Relaxed structures: MnRhAsO

In MnRhAsO, one O atom in 8 was replaced by N or Cl. All runs used one cell of 32 atoms, in which the atoms and the lattice relaxed.

MnRhAsO (P4/nmm), spin-polarized, relaxed in r2SCAN:
{"group": "P4/nmm", "origin": 2, "cell": {"a": 3.954, "c": 8.917}, "sites": [["As", "2c", 0.25, 0.25, 0.8459], ["Mn", "2c", 0.25, 0.25, 0.5483], ["O", "2b", 0.25, 0.75, 0.5], ["Rh", "2a", 0.25, 0.75, 0]]}

MnRhAsO (P4/nmm), spin-polarized, relaxed in PBEsol:
{"group": "P4/nmm", "origin": 2, "cell": {"a": 3.915, "c": 8.693}, "sites": [["As", "2c", 0.25, 0.25, 0.8403], ["Mn", "2c", 0.25, 0.25, 0.5462], ["O", "2b", 0.25, 0.75, 0.5], ["Rh", "2a", 0.25, 0.75, 0]]}

N substituting for O in MnRhAsO (P4/nmm), 1 in 8, spin-polarized, relaxed in r2SCAN:
32
Lattice="0 7.8885 0 -7.888 0 0 3.944 3.9443 8.9196" pbc="T T T"
Rh -3.944 0 0
Rh -5.921 1.977 0
Rh -1.967 1.977 0
Rh 0 3.944 0
Rh -5.921 5.911 0
Rh -1.967 5.911 0
Rh 0 7.889 0.018
As -3.944 1.98 1.366
As 0 1.978 1.396
As -3.944 5.909 1.366
As 0 5.91 1.396
Mn -3.944 1.973 4
Mn -3.944 5.915 4
Mn 0 1.93 4.105
Mn 0 5.959 4.105
O 0 3.944 4.446
O -3.944 3.944 4.459
O -1.951 5.938 4.46
O 1.951 5.938 4.46
O -3.944 7.889 4.473
N 0 7.889 4.459
O -1.951 9.839 4.46
O 1.951 9.839 4.46
Mn -1.929 7.889 4.814
Mn 1.929 7.889 4.814
Mn -1.973 3.944 4.921
Mn 1.973 3.944 4.921
As -1.978 7.889 7.523
As 1.978 7.889 7.523
As -1.979 3.944 7.554
As 1.979 3.944 7.554
Rh 0 7.889 8.901

N substituting for O in MnRhAsO (P4/nmm), 1 in 8, spin-polarized, relaxed in PBEsol:
32
Lattice="0 7.8089 0 -7.8132 0 0 3.9066 3.9045 8.6636" pbc="T T T"
Rh -5.862 1.955 -0.001
Rh -1.951 1.955 -0.001
Rh -5.862 5.854 -0.001
Rh -1.951 5.854 -0.001
Rh 0 7.809 0.002
As -3.907 1.955 1.387
As 0 1.952 1.401
As -3.907 5.854 1.387
As 0 5.857 1.401
Mn -3.907 1.944 3.949
Mn -3.907 5.865 3.949
Mn 0 1.881 3.98
Mn 0 5.928 3.98
O -1.952 1.951 4.33
O 1.952 1.951 4.33
O -3.907 3.904 4.331
O 0 3.904 4.331
O -1.952 5.858 4.33
O 1.952 5.858 4.33
O -3.907 7.809 4.339
N 0 7.809 4.338
Mn -1.946 3.904 4.714
Mn 1.946 3.904 4.714
Mn -1.884 7.809 4.691
Mn 1.884 7.809 4.691
As -1.956 3.904 7.275
As 1.956 3.904 7.275
As -1.952 7.809 7.259
As 1.952 7.809 7.259
Rh 0 3.904 8.662
Rh -3.907 7.809 8.661
Rh 0 7.809 8.658

Cl substituting for O in MnRhAsO (P4/nmm), 1 in 8, spin-polarized, relaxed in r2SCAN:
32
Lattice="0 7.9967 0 -7.7447 0 0 3.8724 3.9984 9.4494" pbc="T T T"
Rh -3.872 7.997 0.008
As 0 2.074 1.245
As 0 5.923 1.245
As -3.872 2.015 1.35
As -3.872 5.981 1.35
Cl 0 7.997 3.561
Mn -3.872 2.011 4.055
Mn -3.872 5.986 4.055
O -3.872 7.997 4.346
O -3.872 3.998 4.409
O 0 3.998 4.862
Mn 0 5.965 5.01
Mn 0 10.029 5.01
O -1.984 6.046 5.108
O 1.984 6.046 5.108
O -1.984 9.947 5.108
O 1.984 9.947 5.108
Mn -2.103 7.997 5.318
Mn 2.103 7.997 5.318
Mn -2.037 3.998 5.353
Mn 2.037 3.998 5.353
As -1.875 7.997 7.931
As 1.875 7.997 7.931
As -1.917 3.998 8.01
As 1.917 3.998 8.01
Rh -3.872 7.997 9.243
Rh -1.923 6.009 9.334
Rh 1.923 6.009 9.334
Rh -1.923 9.985 9.334
Rh 1.923 9.985 9.334
Rh -3.872 3.998 9.383
Rh 0 7.997 9.416

Cl substituting for O in MnRhAsO (P4/nmm), 1 in 8, spin-polarized, relaxed in PBEsol:
32
Lattice="0 7.8984 0 -7.6348 0 0 3.8174 3.9492 9.1528" pbc="T T T"
Rh -3.817 3.949 0.014
Rh -3.817 7.898 0.027
As 0 2.043 1.245
As 0 5.855 1.245
As -3.817 1.981 1.387
As -3.817 5.917 1.387
Cl 0 7.898 3.451
Mn -3.817 1.971 3.979
Mn -3.817 5.927 3.979
O -3.817 3.949 4.274
O -3.817 7.898 4.252
O 0 3.949 4.573
Mn 0 5.89 4.999
O -1.946 5.965 4.95
O 1.946 5.965 4.95
O -1.946 9.832 4.95
O 1.946 9.832 4.95
Mn 0 9.907 4.999
Mn -1.962 3.949 5.11
Mn 1.962 3.949 5.11
Mn -1.974 7.898 5.106
Mn 1.974 7.898 5.106
As -1.822 7.898 7.621
As 1.822 7.898 7.621
As -1.872 3.949 7.682
As 1.872 3.949 7.682
Rh -3.817 7.898 8.927
Rh -1.889 5.934 9.029
Rh 1.889 5.934 9.029
Rh -1.889 9.863 9.029
Rh 1.889 9.863 9.029
Rh -3.817 3.949 9.054
